Relaxed structures: Hf5ZrN6

Biaxial strain was applied to Hf5ZrN6 in the (001) plane. Positive strain is tensile. Indices refer to the conventional cell of the ordered crystal (P2/m). On the cubic axes of the simpler crystal in which Zr and Hf aren't told apart, (001) is of the type {111}. The atoms and the rest of the lattice relaxed, so that the only stress is the imposed one.

Hf5ZrN6 (P2/m), -1% biaxial strain in the (001) plane, relaxed in r2SCAN (VASP):
{"group": "P2/m", "cell": {"a": 5.488, "b": 3.164, "c": 7.909, "beta": 90.02}, "sites": [["Hf", "1b", 0, 0.5, 0], ["Hf", "2m", 0.1678, 0, 0.3344], ["Hf", "2n", 0.3345, 0.5, 0.6687], ["N", "1f", 0, 0.5, 0.5], ["N", "1g", 0.5, 0, 0.5], ["N", "2m", 0.1603, 0, 0.8298], ["N", "2n", 0.3267, 0.5, 0.1728], ["Zr", "1d", 0.5, 0, 0]]}

Hf5ZrN6 (P2/m), -1% biaxial strain in the (001) plane, relaxed in PBEsol (VASP):
{"group": "P2/m", "cell": {"a": 5.458, "b": 3.149, "c": 7.87, "beta": 90.01}, "sites": [["Hf", "1b", 0, 0.5, 0], ["Hf", "2m", 0.1674, 0, 0.3342], ["Hf", "2n", 0.334, 0.5, 0.668], ["N", "1f", 0, 0.5, 0.5], ["N", "1g", 0.5, 0, 0.5], ["N", "2m", 0.1618, 0, 0.8307], ["N", "2n", 0.3283, 0.5, 0.1715], ["Zr", "1d", 0.5, 0, 0]]}

Hf5ZrN6 (P2/m), +1% biaxial strain in the (001) plane, relaxed in r2SCAN (VASP):
{"group": "P2/m", "cell": {"a": 5.599, "b": 3.228, "c": 7.779, "beta": 90.03}, "sites": [["Hf", "1b", 0, 0.5, 0], ["Hf", "2m", 0.1684, 0, 0.3347], ["Hf", "2n", 0.3353, 0.5, 0.6695], ["N", "1f", 0, 0.5, 0.5], ["N", "1g", 0.5, 0, 0.5], ["N", "2m", 0.1591, 0, 0.83], ["N", "2n", 0.3254, 0.5, 0.1724], ["Zr", "1d", 0.5, 0, 0]]}

Hf5ZrN6 (P2/m), +1% biaxial strain in the (001) plane, relaxed in PBEsol (VASP):
{"group": "P2/m", "cell": {"a": 5.568, "b": 3.213, "c": 7.738, "beta": 90.01}, "sites": [["Hf", "1b", 0, 0.5, 0], ["Hf", "2m", 0.1678, 0, 0.3344], ["Hf", "2n", 0.3345, 0.5, 0.6685], ["N", "1f", 0, 0.5, 0.5], ["N", "1g", 0.5, 0, 0.5], ["N", "2m", 0.161, 0, 0.8307], ["N", "2n", 0.3275, 0.5, 0.1713], ["Zr", "1d", 0.5, 0, 0]]}

Hf5ZrN6 (P2/m), +2% biaxial strain in the (001) plane, relaxed in r2SCAN (VASP):
{"group": "P2/m", "cell": {"a": 5.655, "b": 3.26, "c": 7.719, "beta": 90.05}, "sites": [["Hf", "1b", 0, 0.5, 0], ["Hf", "2m", 0.1688, 0, 0.3349], ["Hf", "2n", 0.3358, 0.5, 0.67], ["N", "1f", 0, 0.5, 0.5], ["N", "1g", 0.5, 0, 0.5], ["N", "2m", 0.1583, 0, 0.8301], ["N", "2n", 0.3245, 0.5, 0.1724], ["Zr", "1d", 0.5, 0, 0]]}

Hf5ZrN6 (P2/m), +2% biaxial strain in the (001) plane, relaxed in PBEsol (VASP):
{"group": "P2/m", "cell": {"a": 5.623, "b": 3.245, "c": 7.676, "beta": 90.01}, "sites": [["Hf", "1b", 0, 0.5, 0], ["Hf", "2m", 0.1681, 0, 0.3345], ["Hf", "2n", 0.3349, 0.5, 0.6687], ["N", "1f", 0, 0.5, 0.5], ["N", "1g", 0.5, 0, 0.5], ["N", "2m", 0.1605, 0, 0.8308], ["N", "2n", 0.3269, 0.5, 0.1712], ["Zr", "1d", 0.5, 0, 0]]}

Hf5ZrN6 (P2/m), +2% biaxial strain in the (001) plane, other dimensions held, relaxed in r2SCAN (VASP):
{"group": "P2/m", "cell": {"a": 5.655, "b": 3.26, "c": 7.842, "beta": 90.02}, "sites": [["Hf", "1b", 0, 0.5, 0], ["Hf", "2m", 0.1686, 0, 0.3346], ["Hf", "2n", 0.3355, 0.5, 0.6698], ["N", "1f", 0, 0.5, 0.5], ["N", "1g", 0.5, 0, 0.5], ["N", "2m", 0.1586, 0, 0.8298], ["N", "2n", 0.3247, 0.5, 0.1729], ["Zr", "1d", 0.5, 0, 0]]}

Hf5ZrN6 (P2/m), +2% biaxial strain in the (001) plane, other dimensions held, relaxed in PBEsol (VASP):
{"group": "P2/m", "cell": {"a": 5.623, "b": 3.245, "c": 7.801, "beta": 90.01}, "sites": [["Hf", "1b", 0, 0.5, 0], ["Hf", "2m", 0.1679, 0, 0.3343], ["Hf", "2n", 0.3346, 0.5, 0.6686], ["N", "1f", 0, 0.5, 0.5], ["N", "1g", 0.5, 0, 0.5], ["N", "2m", 0.1607, 0, 0.8306], ["N", "2n", 0.3271, 0.5, 0.1716], ["Zr", "1d", 0.5, 0, 0]]}
